Relaxed structures: Ti2N

Films of Ti2N with (001) faces were cut to different thicknesses. Each has the bulk's composition, and bare surfaces. The in-plane lattice was held at the bulk's, and all atoms relaxed.

The (001) surface of Ti2N (I41/amd), 4.4 Å film, relaxed in PBEsol (GPAW):
6
Lattice="4.1123 0 0 0 4.1123 0 0 0 15.5163" pbc="T T F"
N 0 2.056 6.497
Ti 0 0 6.777
Ti 2.056 2.056 6.853
Ti 2.056 0 8.739
Ti 0 2.056 8.663
N 2.056 2.056 9.019

The (001) surface of Ti2N (I41/amd), 4.4 Å film, relaxed in LDA (SIESTA):
6
Lattice="4.0839 0 0 0 4.0839 0 0 0 15.5163" pbc="T T F"
N 0 2.042 6.509
Ti 0 0 6.788
Ti 2.042 2.042 6.855
Ti 2.042 0 8.728
Ti 0 2.042 8.662
N 2.042 2.042 9.007

The (001) surface of Ti2N (I41/amd), 6.6 Å film, relaxed in PBEsol (GPAW):
9
Lattice="4.1123 0 0 0 4.1123 0 0 0 17.709" pbc="T T F"
N 0 2.056 6.535
Ti 0 0 6.76
Ti 2.056 2.056 6.873
Ti 0 2.056 8.783
Ti 2.056 0 8.926
N 2.056 2.056 8.855
Ti 2.056 2.056 10.836
Ti 0 0 10.949
N 2.056 0 11.174

The (001) surface of Ti2N (I41/amd), 6.6 Å film, relaxed in LDA (SIESTA):
9
Lattice="4.0839 0 0 0 4.0839 0 0 0 17.709" pbc="T T F"
N 0 2.042 6.556
Ti 0 0 6.792
Ti 2.042 2.042 6.885
Ti 0 2.042 8.791
Ti 2.042 0 8.918
N 2.042 2.042 8.855
Ti 2.042 2.042 10.824
Ti 0 0 10.917
N 2.042 0 11.153

The (001) surface of Ti2N (I41/amd), 8.8 Å film, relaxed in PBEsol (GPAW):
12
Lattice="4.1123 0 0 0 4.1123 0 0 0 19.9018" pbc="T T F"
N 0 2.056 6.533
Ti 0 0 6.736
Ti 2.056 2.056 6.87
Ti 0 2.056 8.725
N 2.056 2.056 8.888
Ti 2.056 0 8.972
Ti 2.056 2.056 10.93
N 2.056 0 11.014
Ti 0 0 11.177
Ti 2.056 0 13.032
Ti 0 2.056 13.166
N 0 0 13.368

The (001) surface of Ti2N (I41/amd), 8.8 Å film, relaxed in LDA (SIESTA):
12
Lattice="4.0839 0 0 0 4.0839 0 0 0 19.9018" pbc="T T F"
N 0 2.042 6.569
Ti 0 0 6.777
Ti 2.042 2.042 6.895
Ti 0 2.042 8.745
N 2.042 2.042 8.898
Ti 2.042 0 8.976
Ti 2.042 2.042 10.926
N 2.042 0 11.004
Ti 0 0 11.157
Ti 2.042 0 13.007
Ti 0 2.042 13.125
N 0 0 13.333

The (001) surface of Ti2N (I41/amd), 11.0 Å film, relaxed in PBEsol (GPAW):
15
Lattice="4.1123 0 0 0 4.1123 0 0 0 22.0945" pbc="T T F"
N 0 2.056 6.535
Ti 0 0 6.746
Ti 2.056 2.056 6.879
Ti 0 2.056 8.738
N 2.056 2.056 8.887
Ti 2.056 0 8.966
Ti 2.056 2.056 10.893
N 2.056 0 11.047
Ti 0 0 11.202
Ti 2.056 0 13.128
N 0 0 13.207
Ti 0 2.056 13.357
Ti 0 0 15.215
Ti 2.056 2.056 15.348
N 0 2.056 15.559

The (001) surface of Ti2N (I41/amd), 11.0 Å film, relaxed in LDA (SIESTA):
15
Lattice="4.0839 0 0 0 4.0839 0 0 0 22.0945" pbc="T T F"
N 0 2.042 6.579
Ti 0 0 6.798
Ti 2.042 2.042 6.914
Ti 0 2.042 8.767
N 2.042 2.042 8.909
Ti 2.042 0 8.981
Ti 2.042 2.042 10.9
N 2.042 0 11.047
Ti 0 0 11.194
Ti 2.042 0 13.113
N 0 0 13.186
Ti 0 2.042 13.327
Ti 0 0 15.18
Ti 2.042 2.042 15.297
N 0 2.042 15.516
